Relaxed structures: Ba4Ti3O10

A uniaxial stress strained Ba4Ti3O10 along [010]. Positive strain is tensile. Indices refer to the conventional cell of the ordered crystal (Cmce). On the tetragonal axes of the simpler crystal in which Ti and Ba aren't told apart, [010] is of the type <110>. The atoms and the rest of the lattice relaxed, so that the only stress is the imposed one.

Ba4Ti3O10 (Cmce), relaxed in PBEsol (VASP):
{"group": "Cmce", "cell": {"a": 5.633, "b": 5.636, "c": 29.071}, "sites": [["Ba", "8f", 0, 0.0023, 0.9325], ["Ba", "8f", 0, 0.0042, 0.7984], ["O", "8c", 0.25, 0.25, 0], ["O", "8f", 0, 0.0016, 0.4319], ["O", "8f", 0, 0.0031, 0.2958], ["O", "16g", 0.2482, 0.2456, 0.6371], ["Ti", "4b", 0, 0, 0.5], ["Ti", "8f", 0, 0.0117, 0.6377]]}

Ba4Ti3O10 (Cmce), -2.4% uniaxial strain along [010], relaxed in PBEsol (VASP):
{"group": "Cmce", "cell": {"a": 5.648, "b": 5.5, "c": 29.301}, "sites": [["Ba", "8f", 0, 0.0003, 0.9323], ["Ba", "8f", 0, 0.0006, 0.7983], ["O", "8c", 0.25, 0.25, 0], ["O", "8f", 0, 0.0002, 0.4319], ["O", "8f", 0, 0.0004, 0.296], ["O", "16g", 0.2498, 0.249, 0.6371], ["Ti", "4b", 0, 0, 0.5], ["Ti", "8f", 0, 0.0018, 0.6376]]}

Ba4Ti3O10 (Cmce), -1.2% uniaxial strain along [010], relaxed in PBEsol (VASP):
{"group": "Cmce", "cell": {"a": 5.638, "b": 5.568, "c": 29.187}, "sites": [["Ba", "8f", 0, 0.0011, 0.9324], ["Ba", "8f", 0, 0.002, 0.7984], ["O", "8c", 0.25, 0.25, 0], ["O", "8f", 0, 0.0007, 0.4319], ["O", "8f", 0, 0.0014, 0.2959], ["O", "16g", 0.2493, 0.2475, 0.6371], ["Ti", "4b", 0, 0, 0.5], ["Ti", "8f", 0, 0.0059, 0.6377]]}

Ba4Ti3O10 (Cmce), +1.2% uniaxial strain along [010], relaxed in PBEsol (VASP):
{"group": "Cmce", "cell": {"a": 5.63, "b": 5.703, "c": 28.956}, "sites": [["Ba", "8f", 0, 0.0036, 0.9326], ["Ba", "8f", 0, 0.0065, 0.7985], ["O", "8c", 0.25, 0.25, 0], ["O", "8f", 0, 0.0024, 0.4319], ["O", "8f", 0, 0.0046, 0.2957], ["O", "16g", 0.2472, 0.2446, 0.6371], ["Ti", "4b", 0, 0, 0.5], ["Ti", "8f", 0, 0.0166, 0.6378]]}

Ba4Ti3O10 (Cmce), +2.4% uniaxial strain along [010], relaxed in PBEsol (VASP):
{"group": "Cmce", "cell": {"a": 5.63, "b": 5.771, "c": 28.84}, "sites": [["Ba", "8f", 0, 0.005, 0.9326], ["Ba", "8f", 0, 0.0091, 0.7986], ["O", "8c", 0.25, 0.25, 0], ["O", "8f", 0, 0.0032, 0.4319], ["O", "8f", 0, 0.0061, 0.2956], ["O", "16g", 0.2461, 0.2438, 0.6371], ["Ti", "4b", 0, 0, 0.5], ["Ti", "8f", 0, 0.0212, 0.6378]]}

Ba4Ti3O10 (Cmce), +2.4% uniaxial strain along [010], other dimensions held, relaxed in PBEsol (VASP):
{"group": "Cmce", "cell": {"a": 5.632, "b": 5.771, "c": 29.071}, "sites": [["Ba", "8f", 0, 0.0051, 0.9328], ["Ba", "8f", 0, 0.0094, 0.7989], ["O", "8c", 0.25, 0.25, 0], ["O", "8f", 0, 0.003, 0.4321], ["O", "8f", 0, 0.006, 0.2962], ["O", "16g", 0.2462, 0.2432, 0.6369], ["Ti", "4b", 0, 0, 0.5], ["Ti", "8f", 0, 0.0213, 0.6375]]}
